Relaxed structures: Mg3Al2Si3O12

One point defect at a time was put into Mg3Al2Si3O12: O vacancy; Al-on-Si antisite. The perfect cell has 80 atoms. Its lattice was held, and the atoms relaxed.

Mg3Al2Si3O12 (Ia-3d), relaxed in r2SCAN:
{"group": "Ia-3d", "cell": {"a": 11.449}, "sites": [["Al", "16a", 0, 0, 0], ["Mg", "24c", 0, 0.25, 0.125], ["O", "96h", 0.033, 0.0506, 0.6533], ["Si", "24d", 0, 0.25, 0.375]]}

Mg3Al2Si3O12 (Ia-3d), relaxed in PBEsol:
{"group": "Ia-3d", "cell": {"a": 11.468}, "sites": [["Al", "16a", 0, 0, 0], ["Mg", "24c", 0, 0.25, 0.125], ["O", "96h", 0.0326, 0.0512, 0.6532], ["Si", "24d", 0, 0.25, 0.375]]}

A neutral O vacancy in Mg3Al2Si3O12 (Ia-3d), 80-atom cell, relaxed in r2SCAN:
79
Lattice="-5.7244 5.7244 5.7244 5.7244 -5.7244 5.7244 5.7244 5.7244 -5.7244" pbc="T T T"
O 6.838 3.394 -3.269
Al 2.867 2.869 -2.863
Si 4.302 5.698 -2.874
O 3.253 6.815 -2.289
O 5.351 5.12 -1.762
Mg 5.729 2.869 -1.489
O 8.033 2.479 -1.111
O 3.391 3.28 -1.106
O 2.256 8.911 -1.066
O 1.745 5.449 -0.51
O 0.568 1.749 -0.37
Al 5.718 0.01 0.004
Mg 2.844 1.446 -0.013
Si 8.595 1.424 0.002
Si 2.836 4.326 0.013
Al -0.023 5.76 0.04
Mg 3.027 7.15 -0.048
Al 0.002 11.41 0.008
O 5.122 1.766 0.357
O 6.326 3.963 0.37
O 1.763 -0.381 0.584
O 7.474 0.389 0.586
O 3.989 5.342 0.572
O 2.258 3.265 1.112
Si 0.049 8.39 1.348
Mg -0.014 2.852 1.434
Si 5.718 2.862 1.412
O -0.367 0.553 1.75
O 5.356 -0.527 1.783
O 0.353 5.166 1.772
O 8.961 -1.11 2.253
O 3.229 1.12 2.293
O 2.501 6.824 2.263
O 6.826 2.285 2.475
O 4.61 3.444 2.47
O -1.117 8.002 2.516
Mg 1.429 -0.068 2.813
Mg 7.154 0.033 2.841
Si 4.293 0.033 2.89
Al 2.84 2.871 2.861
Al 8.582 2.857 2.865
Si 1.432 5.738 2.862
Mg 4.291 5.73 2.861
Mg -1.436 5.768 2.88
Al 2.863 8.581 2.851
O 1.09 2.3 3.232
O 6.829 -2.257 3.25
O -1.128 3.437 3.259
O 3.25 -1.102 3.445
O 2.481 4.625 3.439
O -3.261 6.842 3.459
O 5.341 0.638 4.014
O 6.099 5.134 3.969
O 0.392 6.31 3.983
Si 5.727 -2.856 4.302
Si -0.004 2.869 4.297
Mg 5.691 2.932 4.252
O 3.406 2.498 4.616
O 1.749 0.376 5.136
O -1.762 5.339 5.138
O 3.971 6.075 5.163
O -0.578 1.742 5.341
O 5.159 -1.737 5.353
O 0.563 3.97 5.366
Mg 2.864 -1.438 5.709
Al 0.018 -0.018 5.716
Si 2.842 1.437 5.722
Si -2.862 4.281 5.733
Mg 2.877 4.286 5.748
O 5.19 3.894 6.073
O 3.944 0.377 6.308
O 3.452 -3.244 6.836
O 2.262 2.479 6.84
O -2.234 3.247 6.834
Mg 0.013 2.867 7.169
O 0.378 0.57 7.477
O 2.487 -1.11 8.035
Si 1.429 0.001 8.591
O -1.1 2.278 8.971

A neutral O vacancy in Mg3Al2Si3O12 (Ia-3d), 80-atom cell, relaxed in PBEsol:
79
Lattice="-5.7342 5.7342 5.7342 5.7342 -5.7342 5.7342 5.7342 5.7342 -5.7342" pbc="T T T"
O 6.851 3.404 -3.273
Al 2.873 2.873 -2.868
Si 4.309 5.708 -2.879
Al 2.862 8.595 -2.863
O 3.254 6.827 -2.287
O 5.364 5.123 -1.764
Mg 5.739 2.873 -1.492
O 8.043 2.485 -1.114
O 3.404 3.282 -1.109
O 2.251 8.92 -1.066
O 1.748 5.464 -0.516
O 0.572 1.75 -0.367
Al 5.728 0.01 0.005
Mg 2.848 1.448 -0.013
Si 8.611 1.426 0.003
Si 2.841 4.333 0.013
Al -0.023 5.773 0.04
Mg 3.025 7.163 -0.04
Al 0.003 11.427 0.009
O 5.124 1.769 0.353
O 6.344 3.97 0.366
O 1.767 -0.375 0.59
O 7.485 0.386 0.594
O 3.997 5.354 0.58
O 2.254 3.266 1.113
Si 0.054 8.394 1.349
Mg -0.017 2.856 1.436
Si 5.728 2.867 1.413
O 5.369 -0.533 1.786
O -0.364 0.559 1.752
O 0.348 5.169 1.774
O 8.973 -1.113 2.25
O 3.231 1.123 2.291
O 2.507 6.839 2.254
O 6.838 2.284 2.483
O 4.616 3.456 2.476
O -1.119 8.008 2.523
Mg 1.432 -0.064 2.822
Mg 7.167 0.031 2.848
Si 4.301 0.035 2.896
Al 2.844 2.877 2.865
Mg 4.3 5.738 2.864
Mg -1.439 5.778 2.887
Si 1.434 5.75 2.865
Al 2.868 8.598 2.856
O 1.092 2.298 3.233
O 6.842 -2.254 3.253
O -1.131 3.449 3.262
O 2.489 4.635 3.448
O 3.253 -1.104 3.458
O -3.264 6.855 3.472
O 5.354 0.649 4.023
O 6.106 5.136 3.976
O 0.39 6.328 3.991
Si 5.737 -2.861 4.31
Si -0.004 2.874 4.305
Mg 5.701 2.935 4.256
O 3.417 2.508 4.623
O 1.752 0.373 5.137
O -1.764 5.35 5.14
O 3.978 6.078 5.167
O 5.162 -1.737 5.365
O -0.583 1.744 5.355
O 0.571 3.978 5.379
Mg 2.871 -1.441 5.72
Al 0.018 -0.018 5.726
Si 2.847 1.441 5.731
Si -2.867 4.289 5.743
Mg 2.88 4.294 5.757
O 5.201 3.895 6.079
O 3.951 0.376 6.325
O 3.465 -3.246 6.849
O -2.231 3.251 6.847
O 2.259 2.487 6.852
Mg 0.014 2.871 7.181
O 0.376 0.577 7.488
O 2.496 -1.112 8.044
Si 1.431 0.001 8.606
O -1.103 2.275 8.982

A neutral Al-on-Si antisite in Mg3Al2Si3O12 (Ia-3d), 80-atom cell, spin-polarized, relaxed in r2SCAN:
{"group": "I-4", "cell": {"a": 11.449, "c": 11.449}, "sites": [["Al", "2c", 0, 0.5, 0.25], ["Al", "8g", 0.0018, 0.7512, 0.8742], ["Al", "8g", 0.002, 0.7484, 0.3774], ["Mg", "4e", 0, 0, 0.2503], ["Mg", "4f", 0, 0.5, 0.5016], ["Mg", "8g", 0.1231, 0.2547, 0.1239], ["Mg", "8g", 0.1261, 0.7511, 0.6255], ["O", "8g", 0.0317, 0.3012, 0.5315], ["O", "8g", 0.0326, 0.1969, 0.7223], ["O", "8g", 0.034, 0.7978, 0.2228], ["O", "8g", 0.0359, 0.7021, 0.0256], ["O", "8g", 0.048, 0.4019, 0.8414], ["O", "8g", 0.0493, 0.0974, 0.4079], ["O", "8g", 0.0523, 0.9044, 0.9076], ["O", "8g", 0.0582, 0.5985, 0.3517], ["O", "8g", 0.1509, 0.2845, 0.3263], ["O", "8g", 0.1526, 0.2181, 0.9241], ["O", "8g", 0.1539, 0.7861, 0.4288], ["O", "8g", 0.1556, 0.718, 0.8213], ["Si", "2a", 0, 0, 0], ["Si", "2b", 0, 0, 0.5], ["Si", "2d", 0, 0.5, 0.75], ["Si", "8g", 0.1246, 0.2498, 0.6265], ["Si", "8g", 0.1257, 0.7501, 0.1246]]}

A neutral Al-on-Si antisite in Mg3Al2Si3O12 (Ia-3d), 80-atom cell, spin-polarized, relaxed in PBEsol:
{"group": "I-4", "cell": {"a": 11.468, "c": 11.468}, "sites": [["Al", "2c", 0, 0.5, 0.25], ["Al", "8g", 0.0018, 0.7511, 0.8742], ["Al", "8g", 0.0021, 0.7482, 0.3773], ["Mg", "4e", 0, 0, 0.2504], ["Mg", "4f", 0, 0.5, 0.5009], ["Mg", "8g", 0.1231, 0.2553, 0.1243], ["Mg", "8g", 0.1261, 0.7511, 0.6253], ["O", "8g", 0.0312, 0.3017, 0.5315], ["O", "8g", 0.0322, 0.1963, 0.7223], ["O", "8g", 0.0338, 0.7986, 0.2228], ["O", "8g", 0.0358, 0.7014, 0.0255], ["O", "8g", 0.0485, 0.4017, 0.8417], ["O", "8g", 0.0497, 0.0976, 0.4076], ["O", "8g", 0.0528, 0.9044, 0.9073], ["O", "8g", 0.0586, 0.5986, 0.3519], ["O", "8g", 0.151, 0.2839, 0.3258], ["O", "8g", 0.1523, 0.2185, 0.9247], ["O", "8g", 0.1539, 0.786, 0.4296], ["O", "8g", 0.1555, 0.7184, 0.8208], ["Si", "2a", 0, 0, 0], ["Si", "2b", 0, 0, 0.5], ["Si", "2d", 0, 0.5, 0.75], ["Si", "8g", 0.1244, 0.2498, 0.6265], ["Si", "8g", 0.1258, 0.7502, 0.1246]]}
